Computed properties of SrAgPdGe2 (I-4m2)

This crystal was built from SrMgPdGe2 (I-4m2) by replacing Mg by Ag.

The geometry is from r2SCAN (our DFT code, 500 eV cutoff) under symmetry constraints. Values from the hybrid HSE06 (our DFT code) follow a separate relaxation.

Computing times, on virtual CPUs of a shared AMD EPYC server
Method | k-points | One run
r2SCAN (our DFT code) | 10×10×10 | 84 s on 1 CPU
r2SCAN+SOC (our DFT code) | 10×10×10 | 1.8 min on 12 CPUs
TM (VASP) | 10×10×10 | not given
HSE06 (our DFT code) | 8×8×8 | 64 s on 6 CPUs
PBEsol+DMFT (w2dynamics) | 10×10×10 | not given
One run is the wall time to compute the 5-atom cell from scratch, at fixed geometry with those k-points, plus any analysis of its bands, orbitals and charges, which differs between methods. DMFT's k-points and times are for primitive cells, which can have fewer atoms, and one run covers its bands and all the iterations of its loop.

The plasma energy is the unscreened one, from the bands' slopes on the Fermi surface, which was sampled on a fine grid of its own, and not on the k-mesh. It is not the plasmon's energy, which is shifted by transitions between bands. Among metals that have been measured, Drude fits to optical data mostly come within 10% of such values for simple and noble metals. They are up to about 40% lower for transition metals and their compounds, and lower still for strongly correlated ones. The mean over directions is a root mean square. The resistivity is only the part that phonons cause in a perfect, ordered crystal, by the Boltzmann equation with harmonic phonons and no thermal expansion. In tests, half of 74 compounds measured 1.1 to 2 times r2SCAN's value, or 1.2 to 2.1 times PBEsol's, in part from their defects. A quarter measured more, carbides often several times as much, and a few about a third less than was computed. The mean over directions is the inverse of the mean conductivity, and is near a polycrystal's value. HSE06 tends to make a metal's bands too wide and its moments too large, so a GGA is often nearer to measurement.

The crystal is tetragonal (I-4m2). Its primitive cell in JSON:
{"lattice_angstrom": [[0.0, -4.4539, 0.0], [-4.4539, 0.0, 0.0], [2.227, -2.227, -5.18]], "species": ["Ag", "Ge", "Ge", "Sr", "Pd"], "fractional": [[0.25, 0.25, 0.5], [0.3787, 0.6213, 0.2426], [0.6213, 0.3787, 0.7574], [0.0, 0.0, 0.0], [0.75, 0.75, 0.5]]}

Property | r2SCAN | HSE06
Formation energy (eV/atom) | −0.522 | −0.533
Volume per atom (Å³) | 20.55 | 20.70
Resistivity from phonons at 300 K (mean over directions), in μΩ cm | 19.6 | n/a
Drude plasma energy (mean over directions), in eV | 5.37 | n/a

It has no band gap in r2SCAN. It has none in HSE06 either. BLYP in the program VASP disagrees on the volume per atom, giving 22.74 Å³. Dynamical mean-field theory (PBEsol+DMFT in w2dynamics; U = 5.1 eV and J = 0.7 eV on Pd d) describes the paramagnet at 600 K. Such results depend on U and J. The paramagnet is a Fermi liquid. It has a mass enhancement of 1.0 and no large unscreened d moment.

At 0 K, r2SCAN finds no imaginary vibration in a supercell of 135 atoms.